Relaxed structures: LuNbO4

The amount of Mn in LuNbO4 was varied, by putting it in place of one Nb atom in cells of 48 and 24 atoms. In each cell the atoms and the lattice relaxed.

Mn substituting for Nb in LuNbO4 (C2/c), 12.5% Mn, spin-polarized, relaxed in HSE06:
{"group": "C2", "cell": {"a": 15.683, "b": 10.887, "c": 7.444, "beta": 116.51}, "sites": [["Lu", "2a", 0, 0.9451, 0], ["Lu", "2b", 0, 0.4404, 0.5], ["Lu", "4c", 0.1235, 0.1857, 0.3724], ["Lu", "4c", 0.1253, 0.6839, 0.8733], ["Lu", "4c", 0.2493, 0.9378, 0.7514], ["Mn", "2b", 0, 0.9285, 0.5], ["Nb", "2a", 0, 0.4238, 0], ["Nb", "4c", 0.1251, 0.202, 0.8763], ["Nb", "4c", 0.1281, 0.7021, 0.3789], ["Nb", "4c", 0.2492, 0.9235, 0.2486], ["O", "4c", 0.01, 0.8511, 0.7103], ["O", "4c", 0.0118, 0.3474, 0.2399], ["O", "4c", 0.0205, 0.1048, 0.8221], ["O", "4c", 0.0222, 0.6053, 0.317], ["O", "4c", 0.0967, 0.0172, 0.562], ["O", "4c", 0.1038, 0.5242, 0.0588], ["O", "4c", 0.1091, 0.7839, 0.134], ["O", "4c", 0.1121, 0.2761, 0.6357], ["O", "4c", 0.135, 0.2823, 0.1125], ["O", "4c", 0.1454, 0.5204, 0.6901], ["O", "4c", 0.1466, 0.0257, 0.1915], ["O", "4c", 0.1516, 0.7682, 0.6276], ["O", "4c", 0.2278, 0.099, 0.9365], ["O", "4c", 0.2318, 0.6018, 0.4287], ["O", "4c", 0.2375, 0.3465, 0.5139], ["O", "4c", 0.2389, 0.8422, 0.0143]]}

Mn substituting for Nb in LuNbO4 (C2/c), 12.5% Mn, spin-polarized, relaxed in PBEsol:
{"group": "C2", "cell": {"a": 15.558, "b": 10.792, "c": 7.447, "beta": 116.7}, "sites": [["Lu", "2a", 0, 0.9449, 0], ["Lu", "2b", 0, 0.441, 0.5], ["Lu", "4c", 0.1234, 0.1848, 0.3725], ["Lu", "4c", 0.1253, 0.6838, 0.8742], ["Lu", "4c", 0.2489, 0.9387, 0.7509], ["Mn", "2b", 0, 0.9239, 0.5], ["Nb", "2a", 0, 0.4225, 0], ["Nb", "4c", 0.125, 0.2039, 0.8764], ["Nb", "4c", 0.1277, 0.7039, 0.3787], ["Nb", "4c", 0.2496, 0.9218, 0.249], ["O", "4c", 0.0084, 0.8493, 0.7155], ["O", "4c", 0.0097, 0.3458, 0.2409], ["O", "4c", 0.0201, 0.1031, 0.8223], ["O", "4c", 0.0214, 0.6031, 0.3157], ["O", "4c", 0.0964, 0.0182, 0.5624], ["O", "4c", 0.1045, 0.5259, 0.0598], ["O", "4c", 0.1107, 0.7846, 0.1318], ["O", "4c", 0.1138, 0.2779, 0.6339], ["O", "4c", 0.1341, 0.2831, 0.1156], ["O", "4c", 0.1449, 0.5229, 0.6892], ["O", "4c", 0.1463, 0.027, 0.1916], ["O", "4c", 0.1484, 0.7712, 0.628], ["O", "4c", 0.2282, 0.0973, 0.9364], ["O", "4c", 0.2324, 0.6008, 0.4296], ["O", "4c", 0.2388, 0.3455, 0.5113], ["O", "4c", 0.2407, 0.8411, 0.0125]]}

Mn substituting for Nb in LuNbO4 (C2/c), 12.5% Mn, spin-polarized, relaxed in r2SCAN:
{"group": "C2", "cell": {"a": 15.733, "b": 10.852, "c": 7.421, "beta": 116.58}, "sites": [["Lu", "2a", 0, 0.9444, 0], ["Lu", "2b", 0, 0.4401, 0.5], ["Lu", "4c", 0.1234, 0.1857, 0.3728], ["Lu", "4c", 0.1252, 0.6845, 0.8734], ["Lu", "4c", 0.249, 0.9377, 0.7507], ["Mn", "2b", 0, 0.9285, 0.5], ["Nb", "2a", 0, 0.4259, 0], ["Nb", "4c", 0.1251, 0.2003, 0.8768], ["Nb", "4c", 0.1279, 0.7004, 0.378], ["Nb", "4c", 0.2494, 0.9252, 0.2485], ["O", "4c", 0.0104, 0.8506, 0.7132], ["O", "4c", 0.0121, 0.3473, 0.2405], ["O", "4c", 0.0193, 0.1036, 0.8208], ["O", "4c", 0.0209, 0.6036, 0.3142], ["O", "4c", 0.0973, 0.0185, 0.5633], ["O", "4c", 0.1051, 0.5259, 0.0616], ["O", "4c", 0.1086, 0.7837, 0.1324], ["O", "4c", 0.1117, 0.2764, 0.6351], ["O", "4c", 0.1359, 0.2824, 0.1143], ["O", "4c", 0.1441, 0.5222, 0.6874], ["O", "4c", 0.1455, 0.0271, 0.1892], ["O", "4c", 0.1506, 0.7694, 0.627], ["O", "4c", 0.229, 0.0972, 0.9386], ["O", "4c", 0.2331, 0.6003, 0.4314], ["O", "4c", 0.2373, 0.3461, 0.5133], ["O", "4c", 0.2384, 0.8421, 0.0131]]}

Mn substituting for Nb in LuNbO4 (C2/c), 12.5% Mn, spin-polarized, relaxed in r2SCAN+rVV10:
{"group": "C2", "cell": {"a": 15.674, "b": 10.798, "c": 7.407, "beta": 116.62}, "sites": [["Lu", "2a", 0, 0.9443, 0], ["Lu", "2b", 0, 0.4402, 0.5], ["Lu", "4c", 0.1233, 0.1855, 0.3728], ["Lu", "4c", 0.1252, 0.6845, 0.8736], ["Lu", "4c", 0.2488, 0.938, 0.7503], ["Mn", "2b", 0, 0.9272, 0.5], ["Nb", "2a", 0, 0.4258, 0], ["Nb", "4c", 0.1251, 0.2008, 0.8771], ["Nb", "4c", 0.1277, 0.7006, 0.3778], ["Nb", "4c", 0.2495, 0.9249, 0.2484], ["O", "4c", 0.01, 0.8501, 0.7145], ["O", "4c", 0.0112, 0.3468, 0.2402], ["O", "4c", 0.0193, 0.1031, 0.8207], ["O", "4c", 0.0207, 0.6026, 0.3134], ["O", "4c", 0.0971, 0.0189, 0.5634], ["O", "4c", 0.1054, 0.5268, 0.0627], ["O", "4c", 0.1092, 0.784, 0.132], ["O", "4c", 0.1123, 0.277, 0.6349], ["O", "4c", 0.1354, 0.2829, 0.115], ["O", "4c", 0.1441, 0.5232, 0.6867], ["O", "4c", 0.1455, 0.0277, 0.1887], ["O", "4c", 0.1493, 0.7705, 0.6264], ["O", "4c", 0.229, 0.0965, 0.9389], ["O", "4c", 0.2333, 0.5997, 0.4322], ["O", "4c", 0.2378, 0.3456, 0.513], ["O", "4c", 0.2392, 0.8415, 0.0129]]}

Mn substituting for Nb in LuNbO4 (C2/c), 25% Mn, spin-polarized, relaxed in HSE06:
24
Lattice="-0.008 -5.4586 -3.5405 -0.008 5.4586 -3.5405 7.3304 0 -0.185" pbc="T T T"
O 4.956 -0.463 -6.606
Lu 6.4 1.293 -6.358
O 0.514 -0.463 -5.925
O 2.992 0.519 -4.892
O 6.205 3.056 -4.859
O 2.539 -2.245 -4.838
Lu 4.565 -1.35 -4.576
Nb 4.57 3.989 -4.558
Nb 0.907 -1.469 -4.432
Lu 0.913 4.108 -4.414
O 6.603 -2.402 -4.317
O 6.093 0.378 -4.296
O 2.938 3.214 -4.152
O 4.212 -3.137 -2.924
O 1.261 -0.418 -2.941
O 0.69 2.34 -2.891
Nb 6.408 1.43 -2.817
Mn 2.743 -4.002 -2.725
Lu 2.743 1.398 -2.725
O 4.796 2.34 -2.558
O 1.273 -3.137 -2.525
O 4.225 -0.418 -2.509
O 6.723 0.378 -1.339
O 2.494 0.519 -0.558

Mn substituting for Nb in LuNbO4 (C2/c), 25% Mn, spin-polarized, relaxed in PBEsol:
24
Lattice="0.0112 -5.4051 -3.4785 0.0112 5.4051 -3.4785 7.3836 0 -0.2219" pbc="T T T"
O 5.025 -0.446 -6.525
Lu 6.48 1.273 -6.282
O 0.552 -0.446 -5.816
O 3.038 0.508 -4.829
O 6.321 3.006 -4.763
O 2.633 -2.252 -4.721
Lu 4.63 -1.325 -4.522
Nb 4.617 3.891 -4.506
Nb 0.948 -1.514 -4.356
O 6.629 -2.399 -4.321
Lu 0.936 4.08 -4.341
O 6.154 0.365 -4.248
O 2.933 3.153 -4.141
O 4.321 -3.09 -2.856
O 1.3 -0.409 -2.893
Nb 6.469 1.476 -2.803
O 0.754 2.344 -2.787
Mn 2.777 -3.893 -2.692
Lu 2.777 1.367 -2.692
O 4.8 2.344 -2.597
O 1.234 -3.09 -2.528
O 4.254 -0.409 -2.491
O 6.784 0.365 -1.358
O 2.517 0.508 -0.555

Mn substituting for Nb in LuNbO4 (C2/c), 25% Mn, spin-polarized, relaxed in r2SCAN:
24
Lattice="-0.0135 -5.4379 -3.542 -0.0135 5.4379 -3.542 7.3184 0 -0.1737" pbc="T T T"
O 4.93 -0.449 -6.583
Lu 6.38 1.291 -6.351
O 0.511 -0.449 -5.945
O 2.976 0.505 -4.875
O 2.536 -2.243 -4.831
O 6.201 3.039 -4.85
Lu 4.549 -1.346 -4.567
Nb 4.56 3.983 -4.55
Nb 0.895 -1.455 -4.435
Lu 0.906 4.091 -4.418
O 6.572 -2.399 -4.31
O 6.091 0.359 -4.301
O 2.919 3.195 -4.155
O 4.217 -3.122 -2.92
O 1.25 -0.403 -2.927
O 0.693 2.34 -2.883
Nb 6.394 1.417 -2.809
Mn 2.734 -3.989 -2.722
Lu 2.734 1.393 -2.722
O 4.776 2.34 -2.561
O 1.251 -3.122 -2.524
O 4.218 -0.403 -2.517
O 6.696 0.359 -1.316
O 2.492 0.505 -0.568

Mn substituting for Nb in LuNbO4 (C2/c), 25% Mn, spin-polarized, relaxed in r2SCAN+rVV10:
24
Lattice="-0.0069 -5.4101 -3.5186 -0.0069 5.4101 -3.5186 7.3214 0 -0.1861" pbc="T T T"
O 4.941 -0.441 -6.551
Lu 6.394 1.284 -6.32
O 0.526 -0.441 -5.904
O 2.984 0.499 -4.852
O 2.559 -2.241 -4.788
O 6.225 3.016 -4.815
Lu 4.56 -1.336 -4.545
Nb 4.568 3.947 -4.529
Nb 0.906 -1.464 -4.407
Lu 0.914 4.074 -4.391
O 6.571 -2.394 -4.308
O 6.103 0.352 -4.281
O 2.915 3.169 -4.148
O 4.239 -3.1 -2.896
O 1.258 -0.397 -2.91
Nb 6.401 1.425 -2.802
O 0.709 2.337 -2.846
Mn 2.74 -3.95 -2.709
Lu 2.74 1.38 -2.709
O 4.771 2.337 -2.572
O 1.241 -3.1 -2.521
O 4.223 -0.397 -2.507
O 6.699 0.352 -1.323
O 2.496 0.499 -0.565
